EuMnAlIn2 (P4/mmm)

This crystal was built from BaMnAl3 (Pm-3m) by replacing 66.7% of the Al by In in an ordered pattern, then replacing Ba by Eu.

How was it computed?
PBEsol: plane-wave DFT (our DFT code), gave the structure
HSE06: hybrid DFT (our DFT code), at the PBEsol geometry

Computing times, on virtual CPUs of a shared AMD EPYC server
Method | k-points | One run
PBEsol (our DFT code) | 7×7×7 | 46 s on 1 CPU
r2SCAN (VASP) | 7×7×7 | not given
rMS-RPBEl (VASP) | 7×7×7 | not given
HSE06 (our DFT code) | 6×6×6 | 85 s on 6 CPUs
One run is the wall time to compute the 5-atom cell from scratch, at fixed geometry with those k-points, plus any analysis of its bands, orbitals and charges, which differs between methods.

The formation energy's elemental references include antiferromagnetic fcc Mn. PBEsol: Without U the 4f levels lie too near the Fermi level. HSE06: An open 4f shell can settle in one of several states, which need not be the lowest. HSE06 tends to make a metal's bands too wide and its moments too large, so a GGA is often nearer to measurement. Bulk EuMnAlIn2 was computed with parallel spins. At its relaxed geometry under PBEsol, the lower of two antiparallel starts ends within 15 meV per magnetic atom, so the true order is left open.

Where are the atoms?
data_EuMnAlIn2
_symmetry_space_group_name_H-M 'P4/mmm'
_symmetry_Int_Tables_number 123
_cell_length_a 4.935
_cell_length_b 4.935
_cell_length_c 4.642
_cell_angle_alpha 90
_cell_angle_beta 90
_cell_angle_gamma 90
loop_
_atom_site_label
_atom_site_fract_x
_atom_site_fract_y
_atom_site_fract_z
In1 0 0.5 0.5
Al1 0.5 0.5 0
Mn1 0.5 0.5 0.5
Eu1 0 0 0

What is known of its stability?
At 0 K, PBEsol finds no imaginary vibration at the zone centre, though r2SCAN in the program VASP finds a vibration that is very soft or unstable.

What does the calculation predict?
Property | PBEsol | HSE06
Formation energy (eV/atom) | −0.118 | n/a
Spin moment per atom (μB) | 1.40 | 1.86
Volume per atom (Å³) | 22.61 | n/a
Bulk modulus (GPa) | 71 | n/a

It has no band gap in PBEsol, and the states at the Fermi level are mainly Eu f and Mn d. It has none in HSE06 either.